Relaxed structures: InGaS2

In InGaS2, every S atom was replaced by O, Se or Te. Each began in the structure of InGaS2, and the atoms and the lattice relaxed within its symmetry.

InGaS2 (C2/c), relaxed in LDA (SIESTA):
{"group": "C2/c", "cell": {"a": 9.695, "b": 7.717, "c": 5.989, "beta": 127.86}, "sites": [["Ga", "4e", 0, 0.4898, 0.25], ["In", "4e", 0, 0.0421, 0.75], ["S", "8f", 0.1616, 0.34, 0.6692]]}

InGaO2 (C2/c), unstable to distortion according to a learned potential, relaxed in PBEsol (our DFT code):
{"group": "C2/c", "cell": {"a": 7.67, "b": 7.531, "c": 5.274, "beta": 119.27}, "sites": [["Ga", "4e", 0, 0.4711, 0.75], ["In", "4e", 0, 0.1011, 0.25], ["O", "8f", 0.1206, 0.3607, 0.5604]]}

InGaO2 (C2/c), unstable to distortion according to a learned potential, relaxed in r2SCAN (VASP):
{"group": "C2/c", "cell": {"a": 7.664, "b": 7.502, "c": 5.279, "beta": 119.12}, "sites": [["Ga", "4e", 0, 0.4696, 0.75], ["In", "4e", 0, 0.0987, 0.25], ["O", "8f", 0.1199, 0.3602, 0.5579]]}

InGaSe2 (C2/c), relaxed in r2SCAN (VASP):
{"group": "C2/c", "cell": {"a": 10.337, "b": 8.394, "c": 6.251, "beta": 126.68}, "sites": [["Ga", "4e", 0, 0.4914, 0.75], ["In", "4e", 0, 0.0609, 0.25], ["Se", "8f", 0.1577, 0.3428, 0.6477]]}

InGaSe2 (C2/c), held on the lattice of InGaS2, relaxed in PBEsol (our DFT code):
{"group": "C2/c", "cell": {"a": 9.793, "b": 7.958, "c": 5.986, "beta": 127.05}, "sites": [["Ga", "4e", 0, 0.4998, 0.25], ["In", "4e", 0, 0.0117, 0.25], ["Se", "8f", 0.1702, 0.3298, 0.6686]]}

InGaSe2 (C2/c), held on the lattice of InGaS2, relaxed in r2SCAN (VASP):
{"group": "C2/c", "cell": {"a": 9.926, "b": 8.224, "c": 5.992, "beta": 125.76}, "sites": [["Ga", "4e", 0, 0.4964, 0.75], ["In", "4e", 0, 0.0484, 0.25], ["Se", "8f", 0.1635, 0.336, 0.6561]]}
